Crystal record: Sc8Te3S (I4mm)

Sc8Te3S was derived from Sc2S (P4/nmm) by replacing 75% of the S by Te in an ordered pattern.

Method
VASP relaxed the cell in PBEsol, with PBE PAW potentials (S, Sc_sv, Te), a 450 eV cutoff, Gaussian smearing of 0.1 eV. That geometry also served for v2-sregTM (VASP). A copy was also relaxed with the machine-learned potential PET-MAD-S 1.6.

Computing times, on virtual CPUs of a shared AMD EPYC server
Method | k-points | One run
PBEsol (VASP) | 6×6×6 | 4 min on 2 CPUs
v2-sregTM (VASP) | 6×6×6 | 3.8 min on 4 CPUs
r2SCAN (VASP) | 6×6×6 | 3.2 min on 8 CPUs
PET-MAD-S 1.6 | n/a | under 1 s on 1 CPU
One run is the wall time to compute the 12-atom cell from scratch, at fixed geometry with those k-points, plus any analysis of its bands, orbitals and charges, which differs between methods.

An atom moved by 0.8 Å as the cell relaxed, so its bonds may not be those that it was built with. The formation energy's elemental references include the S8 molecule. v2-sregTM is a simplified and regularised form of Tao and Mo's meta-GGA. The density of states is a broadened average over interpolated bands, and can be 20% or more from the value at the Fermi level itself.

Structure
The crystal is tetragonal (I4mm). Its primitive cell in POSCAR format:
Sc8Te3S
1.0
-3.8353 3.8353 0
-3.8353 -3.8353 0
3.8353 0 9.6321
S Te Sc
1 3 8
Direct
0.9194 0.9194 0.3387
0.4408 0.4408 0.3816
0.5599 0.0599 0.6198
0.0599 0.5599 0.6198
0.7901 0.7901 0.0801
0.2868 0.2868 0.0737
0.7135 0.2135 0.9271
0.2135 0.7135 0.9271
0.1125 0.1125 0.7249
0.6134 0.6134 0.7267
0.3951 0.8951 0.2903
0.8951 0.3951 0.2903

Properties
Formation energy (eV/atom): PBEsol gives −0.823, PET-MAD-S 1.6 gives −0.949
Volume per atom (Å³): PBEsol gives 23.61, PET-MAD-S 1.6 gives 24.88
Bulk modulus (GPa): PET-MAD-S 1.6 gives 44
Density of states within 0.4 eV of E_F (states/eV per atom): PBEsol gives 0.96, v2-sregTM gives 0.85

It has no band gap in PBEsol, and the states at the Fermi level are mainly Sc d.

Stability
At 0 K, PET-MAD-S 1.6 finds no imaginary vibration in a supercell of 48 atoms.